Relaxed structures: AgI

Biaxial strain was applied to AgI in the (001) plane. Positive strain is tensile. The atoms and the rest of the lattice relaxed, so that the only stress is the imposed one.

AgI (Fm-3m), -0.8% biaxial strain in the (001) plane, relaxed in PBEsol (VASP):
{"group": "I4/mmm", "cell": {"a": 4.198, "c": 6.029}, "sites": [["Ag", "2a", 0, 0, 0], ["I", "2b", 0, 0, 0.5]]}

AgI (Fm-3m), -0.8% biaxial strain in the (001) plane, relaxed in PBE+D3 (SIESTA):
{"group": "I4/mmm", "cell": {"a": 4.278, "c": 6.134}, "sites": [["Ag", "2a", 0, 0, 0], ["I", "2b", 0, 0, 0.5]]}

AgI (Fm-3m), +0.8% biaxial strain in the (001) plane, relaxed in PBEsol (VASP):
{"group": "I4/mmm", "cell": {"a": 4.266, "c": 5.942}, "sites": [["Ag", "2a", 0, 0, 0], ["I", "2b", 0, 0, 0.5]]}

AgI (Fm-3m), +0.8% biaxial strain in the (001) plane, relaxed in PBE+D3 (SIESTA):
{"group": "I4/mmm", "cell": {"a": 4.347, "c": 6.066}, "sites": [["Ag", "2a", 0, 0, 0], ["I", "2b", 0, 0, 0.5]]}

AgI (Fm-3m), +1.6% biaxial strain in the (001) plane, relaxed in PBEsol (VASP):
{"group": "I4/mmm", "cell": {"a": 4.3, "c": 5.902}, "sites": [["Ag", "2a", 0, 0, 0], ["I", "2b", 0, 0, 0.5]]}

AgI (Fm-3m), +1.6% biaxial strain in the (001) plane, relaxed in PBE+D3 (SIESTA):
{"group": "I4/mmm", "cell": {"a": 4.382, "c": 6.031}, "sites": [["Ag", "2a", 0, 0, 0], ["I", "2b", 0, 0, 0.5]]}

AgI (Fm-3m), +1.6% biaxial strain in the (001) plane, other dimensions held, relaxed in PBEsol (VASP):
{"group": "I4/mmm", "cell": {"a": 4.3, "c": 5.985}, "sites": [["Ag", "2a", 0, 0, 0], ["I", "2b", 0, 0, 0.5]]}

AgI (Fm-3m), +1.6% biaxial strain in the (001) plane, other dimensions held, relaxed in PBE+D3 (SIESTA):
{"group": "I4/mmm", "cell": {"a": 4.382, "c": 6.099}, "sites": [["Ag", "2a", 0, 0, 0], ["I", "2b", 0, 0, 0.5]]}
